Relaxed structures: WGeSi

In WGeSi, a fraction x of the Ge atoms was replaced by Pd. Every composition used one cell of 9 atoms with 3 of these sites, and the atoms and the lattice relaxed.

WPdSi (Fmm2), relaxed in PBE (VASP):
{"group": "Fmm2", "cell": {"a": 4.142, "b": 4.158, "c": 10.103}, "sites": [["Pd", "4a", 0, 0, 0.684], ["Si", "4a", 0, 0, 0.3298], ["W", "4a", 0, 0, 0.9862]]}
